Relaxed structures: AuSb

Films of AuSb with (11-20) faces were cut to different thicknesses. Each has the bulk's composition, and bare surfaces. The in-plane lattice was held at the bulk's, and all atoms relaxed.

AuSb (R-3m), relaxed in r2SCAN (VASP):
{"group": "R-3m", "cell": {"a": 4.118, "c": 19.21}, "sites": [["Au", "6c", 0, 0, 0.1283], ["Sb", "6c", 0, 0, 0.3901]]}

AuSb (R-3m), relaxed in PBEsol (Quantum ESPRESSO):
{"group": "R-3m", "cell": {"a": 4.099, "c": 18.933}, "sites": [["Au", "6c", 0, 0, 0.1293], ["Sb", "6c", 0, 0, 0.3912]]}

The (11-20) surface of AuSb (R-3m), 4.1 Å film, relaxed in r2SCAN (VASP):
8
Lattice="6.8305 0.0231 0 -2.5043 6.6771 0 0 0 15.0492" pbc="T T F"
Sb 5.903 1.942 6.16
Sb -1.577 4.758 6.16
Au 3.428 2.789 7.05
Au 0.898 3.911 7.05
Au 2.15 0.572 7.999
Au 2.176 6.128 7.999
Sb -0.324 1.42 8.89
Sb 4.651 5.28 8.89

The (11-20) surface of AuSb (R-3m), 4.1 Å film, relaxed in PBEsol (Quantum ESPRESSO):
8
Lattice="6.7398 -0.0001 0 -2.4936 6.6484 0 0 0 15.0492" pbc="T T F"
Sb 5.769 1.884 6.168
Sb -1.523 4.764 6.168
Au 3.384 2.805 7.138
Au 0.862 3.844 7.138
Au 2.109 0.519 7.912
Au 2.137 6.129 7.912
Sb -0.276 1.44 8.881
Sb 4.522 5.209 8.881

The (11-20) surface of AuSb (R-3m), 6.1 Å film, relaxed in r2SCAN (VASP):
12
Lattice="6.8305 0.0231 0 -2.5043 6.6771 0 0 0 17.0983" pbc="T T F"
Sb 5.361 0.789 6.512
Sb -1.034 5.912 6.512
Au 3.231 2.515 6.653
Au 1.095 4.185 6.653
Au 2.245 0.794 8.549
Sb -0.093 2.373 8.549
Sb 4.419 4.327 8.549
Au 2.081 5.906 8.549
Au 3.231 2.515 10.445
Au 1.095 4.185 10.445
Sb 5.361 0.789 10.586
Sb -1.034 5.912 10.586

The (11-20) surface of AuSb (R-3m), 6.1 Å film, relaxed in PBEsol (Quantum ESPRESSO):
12
Lattice="6.7398 -0.0001 0 -2.4936 6.6484 0 0 0 17.0983" pbc="T T F"
Sb 5.281 0.751 6.516
Sb -1.035 5.897 6.516
Au 3.178 2.488 6.667
Au 1.069 4.16 6.667
Au 2.24 0.774 8.549
Sb -0.022 2.352 8.549
Sb 4.268 4.296 8.549
Au 2.006 5.874 8.549
Au 3.178 2.488 10.432
Au 1.069 4.16 10.432
Sb 5.281 0.751 10.582
Sb -1.035 5.897 10.582

The (11-20) surface of AuSb (R-3m), 8.2 Å film, relaxed in r2SCAN (VASP):
16
Lattice="6.8305 0.0231 0 -2.5043 6.6771 0 0 0 19.1475" pbc="T T F"
Sb 4.972 0.708 6.294
Sb -0.646 5.992 6.294
Au 2.709 1.938 6.988
Au 1.617 4.762 6.988
Sb 0.169 2.571 7.788
Sb 4.157 4.13 7.788
Au 1.531 0.132 8.865
Au 2.795 6.568 8.865
Au 4.047 3.229 10.283
Au 0.279 3.471 10.283
Sb 5.41 0.791 11.36
Sb -1.083 5.909 11.36
Au 2.869 1.424 12.159
Au 1.457 5.276 12.159
Sb 0.606 2.653 12.854
Sb 3.72 4.047 12.854

The (11-20) surface of AuSb (R-3m), 8.2 Å film, relaxed in PBEsol (Quantum ESPRESSO):
16
Lattice="6.7398 -0.0001 0 -2.4936 6.6484 0 0 0 19.1475" pbc="T T F"
Sb 4.962 0.506 6.422
Sb -0.716 6.143 6.422
Au 2.8 2.07 6.841
Au 1.446 4.579 6.841
Sb 0.182 2.408 7.931
Sb 4.064 4.24 7.931
Au 2.041 0.502 9.02
Au 2.205 6.146 9.02
Au 3.452 2.822 10.128
Au 0.794 3.827 10.128
Sb 5.311 0.916 11.217
Sb -1.065 5.732 11.217
Au 2.693 1.254 12.307
Au 1.554 5.394 12.307
Sb 0.531 2.819 12.725
Sb 3.715 3.83 12.725
